Fe3RuAl8 (Immm)

Fe3RuAl8 was built from RuAl2 (I4/mmm) by replacing 75% of the Ru by Fe in an ordered pattern.

r2SCAN: meta-GGA DFT (VASP), gave the structure
HSE06: hybrid DFT (VASP), at the r2SCAN geometry
PBEsol: plane-wave DFT (VASP), relaxed for itself

Computing times, on virtual CPUs of a shared Intel Xeon server
Method | k-points | One run
r2SCAN (VASP) | 8×8×8 | 3.2 min on 4 CPUs
PBEsol (VASP) | 8×8×8 | 1.9 min on 4 CPUs
HSE06 (VASP) | 5×5×5 | 25 min on 16 CPUs
One run is the wall time to compute the 12-atom cell from scratch, at fixed geometry with those k-points, plus any analysis of its bands, orbitals and charges, which differs between methods.

The properties listed below are for a state with no moment on Fe. The thermal expansion is from quasi-harmonic theory to first order, for the perfect crystal. Against 74 measured crystals, r2SCAN's mean coefficient was typically 10% off, and one time in ten 30% or more. PBEsol's was no worse, at 9% and 21%. The phonons were computed in supercells, with k-meshes of their own.

The crystal is orthorhombic (Immm). Its primitive cell in POSCAR format:
Fe3RuAl8
1.0
3.0136 3.0136 0
1.5057 -4.5193 -4.2262
-1.5057 4.5193 -4.2262
Al Ru Fe
8 1 3
Direct
0.5 0.156 0.156
0.7458 0.9005 0.4089
0 0.6535 0.6535
0.2542 0.4089 0.9005
0.7458 0.5911 0.0995
0 0.3465 0.3465
0.2542 0.0995 0.5911
0.5 0.844 0.844
0 0 0
0.2486 0.7486 0.2514
0.5 0.5 0.5
0.7514 0.2514 0.7486

Property | r2SCAN | HSE06 | PBEsol
Band gap (eV) | 0.10 | 0.96 | 0.00
Formation energy (eV/atom) | −0.383 | n/a | −0.445
Volume per atom (Å³) | 12.79 | n/a | 12.82
Mean linear thermal expansion coefficient at 300 K (10⁻⁶/K) | 8.12 | n/a | n/a

At 0 K, r2SCAN finds no imaginary vibration at the zone centre. Its r2SCAN energy of mixing from RuAl2 and FeAl2 in the I4/mmm structure is +12 meV/atom.